Tetragonal AgCu2Al4 from first principles

The starting structure is that of Al (Fm-3m), with 1/7 of the Al replaced by Ag and 2/7 of the Al replaced by Cu in one ordered arrangement.

We optimised the atoms and lattice with plane-wave PBEsol in our DFT code, keeping the symmetry. For comparison we relaxed it with the machine-learned potential PET-MAD-S 1.6.

Computing times, on virtual CPUs of a shared AMD EPYC server
Method | k-points | One run
PBEsol (our DFT code) | 13×13×13 | 78 s on 1 CPU
r2SCAN (VASP) | 13×13×13 | not given
v2-sregTM (VASP) | 13×13×13 | not given
HSE06 (our DFT code) | 12×12×12 | 66 s on 16 CPUs
HSEsol (our DFT code) | 12×12×12 | 71 s on 16 CPUs
PET-MAD-S 1.6 | n/a | under 1 s on 1 CPU
One run is the wall time to compute the 7-atom cell from scratch, at fixed geometry with those k-points, plus any analysis of its bands, orbitals and charges, which differs between methods.

The density of states is a broadened average over interpolated bands, and can be 20% or more from the value at the Fermi level itself.

The crystal is tetragonal (I4mm). Its primitive cell in extended XYZ format, in Å:
7
Lattice="0 -2.7792 0 -2.7792 0 0 1.3896 -1.3896 -13.2343" pbc="T T T"
Al 0 -2.779 -0.223
Al 0 -2.779 -3.636
Al -1.39 -1.39 -5.788
Al 0 -2.779 -11.36
Cu -1.39 -1.39 -1.923
Cu 0 -2.779 -7.42
Ag -1.39 -1.39 -9.352

At 0 K, PBEsol finds it unstable, with imaginary vibration at the zone centre (down to 25i cm⁻¹).

Formation energy (eV/atom): PBEsol gives −0.066, PET-MAD-S 1.6 gives −0.063
Volume per atom (Å³): PBEsol gives 14.60, PET-MAD-S 1.6 gives 14.65
Bulk modulus (GPa): PET-MAD-S 1.6 gives 98
Density of states at E_F (states/eV per atom): PBEsol gives 0.34
Highest phonon at Γ (cm⁻¹): PBEsol gives 272, PET-MAD-S 1.6 gives 300

It has no band gap in PBEsol. It has none in HSE06 or HSEsol either.